Computed properties of Nb2MoSiGe (Pmc21)

Nb2MoSiGe was built from Nb2MoSi2 (P4/mbm) by replacing 50% of the Si by Ge in an ordered pattern.

How was it computed?
We optimised the atoms and lattice with plane-wave r2SCAN in our DFT code, keeping the symmetry. For comparison we relaxed it with the hybrid HSE06 (our DFT code), PBEsol (our DFT code) and the machine-learned potential PET-OMat-S.

Computing times, on virtual CPUs of a shared AMD EPYC server
Method | k-points | One run
r2SCAN (our DFT code) | 5×5×9 | 1.7 min on 1 CPU
PBEsol (our DFT code) | 5×5×9 | 51 s on 1 CPU
SCAN (VASP) | 5×5×9 | not given
HSE06 (our DFT code) | 5×5×9 | 87 s on 6 CPUs
PET-OMat-S | n/a | under 1 s on 1 CPU
One run is the wall time to compute the 10-atom cell from scratch, at fixed geometry with those k-points, plus any analysis of its bands, orbitals and charges, which differs between methods.

HSE06 tends to make a metal's bands too wide and its moments too large, so a GGA is often nearer to measurement. The density of states is a broadened average over interpolated bands, and can be 20% or more from the value at the Fermi level itself.

Where are the atoms?
The crystal is orthorhombic (Pmc21). Its primitive cell in POSCAR format:
Nb2MoSiGe
1.0
6.6584 0 0
0 6.6461 0
0 0 3.5645
Ge Si Nb Mo
2 2 4 2
Direct
0.3686 0.8667 0.5
0.1314 0.3667 0.5
0.6342 0.132 0.5
0.8658 0.632 0.5
0.1597 0.6701 0
0.8244 0.3337 0
0.3403 0.1701 0
0.6756 0.8337 0
0.9951 0.9975 0.5
0.5049 0.4975 0.5

What is known of its stability?
At 0 K, PBEsol finds no imaginary vibration at the zone centre.

What does the calculation predict?
Property | r2SCAN | HSE06 | PBEsol | PET-OMat-S
Formation energy (eV/atom) | −0.465 | −0.513 | −0.488 | −0.413
Volume per atom (Å³) | 15.77 | 15.58 | 15.51 | 16.04
Bulk modulus (GPa) | 206 | n/a | 209 | 188
Density of states within 0.4 eV of E_F (states/eV per atom) | 0.59 | 0.47 | 0.64 | n/a
Shear modulus (GPa) | 117 | n/a | 116 | 97
Debye temperature from elasticity (K) | 502 | n/a | 499 | 459

It has no band gap in r2SCAN, and the states at the Fermi level are mainly Nb d and Mo d. It has none in HSE06 either. VdW-DF2 in the program VASP disagrees on the formation energy, giving −0.173 eV/atom.